Relaxed structures: TaB2

Superlattices of TaB2 and VB2 were built with (0001) interfaces. Each has n planes of Ta and then n of V, and n was varied. Each stands free: its atoms and lattice relaxed, so the two kinds of layer share one in-plane lattice. The two pure crystals are given unstrained, in the same structure.

TaB2 (P6/mmm), relaxed in vdW-DF-cx (Quantum ESPRESSO):
{"group": "P6/mmm", "cell": {"a": 3.084, "c": 3.301}, "sites": [["B", "2d", "1/3", "2/3", 0.5], ["Ta", "1a", 0, 0, 0]]}

TaB2 (P6/mmm), relaxed in HISS+SOC (our DFT code):
{"group": "P6/mmm", "cell": {"a": 3.07, "c": 3.294}, "sites": [["B", "2d", "1/3", "2/3", 0.5], ["Ta", "1a", 0, 0, 0]]}

TaVB4 (P6/mmm), 1 + 1 superlattice, relaxed in r2SCAN (our DFT code):
{"group": "P6/mmm", "cell": {"a": 3.045, "c": 6.313}, "sites": [["B", "4h", "1/3", "2/3", 0.2369], ["Ta", "1b", 0, 0, 0.5], ["V", "1a", 0, 0, 0]]}

TaVB4 (P6/mmm), 1 + 1 superlattice, relaxed in PBEsol (our DFT code):
{"group": "P6/mmm", "cell": {"a": 3.041, "c": 6.262}, "sites": [["B", "4h", "1/3", "2/3", 0.2364], ["Ta", "1b", 0, 0, 0.5], ["V", "1a", 0, 0, 0]]}

TaVB4 (P6/mmm), 1 + 1 superlattice, relaxed in BEEF-vdW (VASP):
{"group": "P6/mmm", "cell": {"a": 3.055, "c": 6.346}, "sites": [["B", "4h", "1/3", "2/3", 0.2366], ["Ta", "1b", 0, 0, 0.5], ["V", "1a", 0, 0, 0]]}

TaVB4 (P6/mmm), 1 + 1 superlattice, relaxed in vdW-DF-cx (Quantum ESPRESSO):
{"group": "P6/mmm", "cell": {"a": 3.041, "c": 6.292}, "sites": [["B", "4h", "1/3", "2/3", 0.2365], ["Ta", "1b", 0, 0, 0.5], ["V", "1a", 0, 0, 0]]}

TaVB4 (P6/mmm), 1 + 1 superlattice, relaxed in rSCAN (VASP):
{"group": "P6/mmm", "cell": {"a": 3.044, "c": 6.327}, "sites": [["B", "4h", "1/3", "2/3", 0.237], ["Ta", "1b", 0, 0, 0.5], ["V", "1a", 0, 0, 0]]}

TaVB4 (P6/mmm), 1 + 1 superlattice, relaxed in HSE06 (our DFT code):
{"group": "P6/mmm", "cell": {"a": 3.041, "c": 6.262}, "sites": [["B", "4h", "1/3", "2/3", 0.2357], ["Ta", "1b", 0, 0, 0.5], ["V", "1a", 0, 0, 0]]}

TaVB4 (P6/mmm), 1 + 1 superlattice, relaxed in HISS+SOC (our DFT code):
{"group": "P6/mmm", "cell": {"a": 3.028, "c": 6.229}, "sites": [["B", "4h", "1/3", "2/3", 0.2354], ["Ta", "1b", 0, 0, 0.5], ["V", "1a", 0, 0, 0]]}

TaVB4 (P6/mmm), 2 + 2 superlattice, relaxed in r2SCAN (our DFT code):
{"group": "P6/mmm", "cell": {"a": 3.043, "c": 12.636}, "sites": [["B", "2c", "1/3", "2/3", 0], ["B", "2d", "1/3", "2/3", 0.5], ["B", "4h", "1/3", "2/3", 0.2358], ["Ta", "2e", 0, 0, 0.3674], ["V", "2e", 0, 0, 0.1184]]}

TaVB4 (P6/mmm), 2 + 2 superlattice, relaxed in PBEsol (our DFT code):
{"group": "P6/mmm", "cell": {"a": 3.039, "c": 12.532}, "sites": [["B", "2c", "1/3", "2/3", 0], ["B", "2d", "1/3", "2/3", 0.5], ["B", "4h", "1/3", "2/3", 0.2354], ["Ta", "2e", 0, 0, 0.3674], ["V", "2e", 0, 0, 0.1182]]}

TaVB4 (P6/mmm), 2 + 2 superlattice, relaxed in BEEF-vdW (VASP):
{"group": "P6/mmm", "cell": {"a": 3.052, "c": 12.703}, "sites": [["B", "2c", "1/3", "2/3", 0], ["B", "2d", "1/3", "2/3", 0.5], ["B", "4h", "1/3", "2/3", 0.2355], ["Ta", "2e", 0, 0, 0.3673], ["V", "2e", 0, 0, 0.1182]]}

TaVB4 (P6/mmm), 2 + 2 superlattice, relaxed in vdW-DF-cx (Quantum ESPRESSO):
{"group": "P6/mmm", "cell": {"a": 3.038, "c": 12.603}, "sites": [["B", "2c", "1/3", "2/3", 0], ["B", "2d", "1/3", "2/3", 0.5], ["B", "4h", "1/3", "2/3", 0.2355], ["Ta", "2e", 0, 0, 0.3673], ["V", "2e", 0, 0, 0.118]]}

TaVB4 (P6/mmm), 2 + 2 superlattice, relaxed in rSCAN (VASP):
{"group": "P6/mmm", "cell": {"a": 3.041, "c": 12.669}, "sites": [["B", "2c", "1/3", "2/3", 0], ["B", "2d", "1/3", "2/3", 0.5], ["B", "4h", "1/3", "2/3", 0.2358], ["Ta", "2e", 0, 0, 0.3674], ["V", "2e", 0, 0, 0.1183]]}

TaVB4 (P6/mmm), 2 + 2 superlattice, relaxed in HISS+SOC (our DFT code):
{"group": "P6/mmm", "cell": {"a": 3.023, "c": 12.5}, "sites": [["B", "2c", "1/3", "2/3", 0], ["B", "2d", "1/3", "2/3", 0.5], ["B", "4h", "1/3", "2/3", 0.2343], ["Ta", "2e", 0, 0, 0.3666], ["V", "2e", 0, 0, 0.1181]]}

VB2 (P6/mmm), relaxed in HISS+SOC (our DFT code):
{"group": "P6/mmm", "cell": {"a": 2.961, "c": 2.959}, "sites": [["B", "2d", "1/3", "2/3", 0.5], ["V", "1a", 0, 0, 0]]}
